Relaxed structures: Ga4AlP3As2

In Ga4AlP3As2, every Al atom was replaced by In or Sb. Each began in the structure of Ga4AlP3As2, and the atoms and the lattice relaxed within its symmetry.

Ga4InP3As2 (Cm), relaxed in PBEsol (VASP):
{"group": "Cm", "cell": {"a": 13.151, "b": 3.964, "c": 9.716, "beta": 119.36}, "sites": [["As", "2a", 0.0021, 0, 0.2647], ["As", "2a", 0.2984, 0.5, 0.4469], ["Ga", "2a", 0.102, 0.5, 0.417], ["Ga", "2a", 0.1988, 0, 0.7974], ["Ga", "2a", 0.297, 0.5, 0.1937], ["Ga", "2a", 0.4023, 0, 0.5981], ["In", "2a", 0.0005, 0, 0.9948], ["P", "2a", 0.1005, 0.5, 0.659], ["P", "2a", 0.2092, 0, 0.0475], ["P", "2a", 0.3891, 0, 0.8309]]}

Ga4SbP3As2 (Cm), held on the lattice of Ga4AlP3As2, relaxed in PBEsol (VASP):
{"group": "Cm", "cell": {"a": 12.965, "b": 3.914, "c": 9.579, "beta": 119.56}, "sites": [["As", "2a", 0.2057, 0, 0.559], ["As", "2a", 0.4965, 0.5, 0.7125], ["Ga", "2a", 0.099, 0.5, 0.4166], ["Ga", "2a", 0.2039, 0, 0.8073], ["Ga", "2a", 0.3037, 0.5, 0.205], ["Ga", "2a", 0.3947, 0, 0.5706], ["P", "2a", 0.1208, 0.5, 0.1915], ["P", "2a", 0.2776, 0.5, 0.9513], ["P", "2a", 0.399, 0, 0.3341], ["Sb", "2a", 0.4992, 0.5, 0.0023]]}
